Relaxed structures: Ta2O5

A uniaxial stress strained Ta2O5 along [100]. Positive strain is tensile. The atoms and the rest of the lattice relaxed, so that the only stress is the imposed one.

Ta2O5 (Pbam), -2% uniaxial strain along [100], relaxed in r2SCAN (VASP):
{"group": "Pbam", "cell": {"a": 5.529, "b": 12.225, "c": 3.563}, "sites": [["O", "2b", 0, 0, 0.5], ["O", "4g", 0.233, 0.3812, 0], ["O", "4h", 0.127, 0.2252, 0.5], ["Ta", "4h", 0.146, 0.8577, 0.5]]}

Ta2O5 (Pbam), -2% uniaxial strain along [100], relaxed in PBEsol (VASP):
{"group": "Pbam", "cell": {"a": 5.587, "b": 12.116, "c": 3.561}, "sites": [["O", "2b", 0, 0, 0.5], ["O", "4g", 0.2303, 0.3839, 0], ["O", "4h", 0.1123, 0.2295, 0.5], ["Ta", "4h", 0.1523, 0.8581, 0.5]]}

Ta2O5 (Pbam), -1% uniaxial strain along [100], relaxed in r2SCAN (VASP):
{"group": "Pbam", "cell": {"a": 5.586, "b": 12.118, "c": 3.566}, "sites": [["O", "2b", 0, 0, 0.5], ["O", "4g", 0.2288, 0.384, 0], ["O", "4h", 0.1107, 0.229, 0.5], ["Ta", "4h", 0.1537, 0.8585, 0.5]]}

Ta2O5 (Pbam), -1% uniaxial strain along [100], relaxed in PBEsol (VASP):
{"group": "Pbam", "cell": {"a": 5.644, "b": 12.041, "c": 3.566}, "sites": [["O", "2b", 0, 0, 0.5], ["O", "4g", 0.2314, 0.3848, 0], ["O", "4h", 0.105, 0.2318, 0.5], ["Ta", "4h", 0.1543, 0.8581, 0.5]]}

Ta2O5 (Pbam), +1% uniaxial strain along [100], relaxed in r2SCAN (VASP):
{"group": "Pbam", "cell": {"a": 5.698, "b": 11.963, "c": 3.576}, "sites": [["O", "2b", 0, 0, 0.5], ["O", "4g", 0.2311, 0.3858, 0], ["O", "4h", 0.0958, 0.2337, 0.5], ["Ta", "4h", 0.1578, 0.8585, 0.5]]}

Ta2O5 (Pbam), +1% uniaxial strain along [100], relaxed in PBEsol (VASP):
{"group": "Pbam", "cell": {"a": 5.758, "b": 11.911, "c": 3.58}, "sites": [["O", "2b", 0, 0, 0.5], ["O", "4g", 0.2374, 0.3851, 0], ["O", "4h", 0.0963, 0.2356, 0.5], ["Ta", "4h", 0.1546, 0.8575, 0.5]]}

Ta2O5 (Pbam), +2% uniaxial strain along [100], relaxed in r2SCAN (VASP):
{"group": "Pbam", "cell": {"a": 5.755, "b": 11.881, "c": 3.583}, "sites": [["O", "2b", 0, 0, 0.5], ["O", "4g", 0.2329, 0.3863, 0], ["O", "4h", 0.0892, 0.2362, 0.5], ["Ta", "4h", 0.1593, 0.8583, 0.5]]}

Ta2O5 (Pbam), +2% uniaxial strain along [100], relaxed in PBEsol (VASP):
{"group": "Pbam", "cell": {"a": 5.815, "b": 11.858, "c": 3.589}, "sites": [["O", "2b", 0, 0, 0.5], ["O", "4g", 0.2422, 0.3846, 0], ["O", "4h", 0.0949, 0.2371, 0.5], ["Ta", "4h", 0.1529, 0.8569, 0.5]]}

Ta2O5 (Pbam), +2% uniaxial strain along [100], other dimensions held, relaxed in r2SCAN (VASP):
{"group": "Pbam", "cell": {"a": 5.755, "b": 12.029, "c": 3.57}, "sites": [["O", "2b", 0, 0, 0.5], ["O", "4g", 0.2407, 0.3832, 0], ["O", "4h", 0.1072, 0.2325, 0.5], ["Ta", "4h", 0.1478, 0.857, 0.5]]}

Ta2O5 (Pbam), +2% uniaxial strain along [100], other dimensions held, relaxed in PBEsol (VASP):
{"group": "Pbam", "cell": {"a": 5.815, "b": 11.967, "c": 3.572}, "sites": [["O", "2b", 0, 0, 0.5], ["O", "4g", 0.2465, 0.3827, 0], ["O", "4h", 0.1072, 0.2344, 0.5], ["Ta", "4h", 0.1451, 0.8561, 0.5]]}
